Relaxed structures: TaGe2

The outermost plane of Ge on both faces of a (0001) film of TaGe2 was replaced by Al, Si or As. The film has 12 atoms in its cell. They relaxed, at the in-plane lattice that an earlier step gave it.

A (0001) film of TaGe2, about 9 Å thick, relaxed in PBEsol (GPAW):
12
Lattice="4.9441 0 0 -2.4721 4.2817 0 0 0 19.7381" pbc="T T F"
Ge 0.049 1.551 6.318
Ge 2.424 2.731 6.318
Ta 2.472 0 6.615
Ge 3.753 0.698 8.715
Ge -1.281 3.584 8.715
Ta 1.236 2.141 8.781
Ge 1.191 0.698 11.023
Ta -1.236 2.141 10.957
Ge 1.281 3.584 11.023
Ta 2.472 0 13.123
Ge -0.049 1.551 13.42
Ge 2.521 2.731 13.42

A (0001) film of TaGe2, about 9 Å thick, with Si for the outermost Ge, relaxed in PBEsol (GPAW):
12
Lattice="4.9441 0 0 -2.4721 4.2817 0 0 0 20.1023" pbc="T T F"
Si 0.079 1.588 6.595
Si 2.393 2.693 6.595
Ta 2.472 0 6.788
Ge 3.756 0.7 8.889
Ge -1.284 3.582 8.889
Ta 1.236 2.141 8.961
Ta -1.236 2.141 11.141
Ge 1.188 0.7 11.214
Ge 1.284 3.582 11.214
Ta 2.472 0 13.314
Si -0.079 1.588 13.508
Si 2.551 2.693 13.508
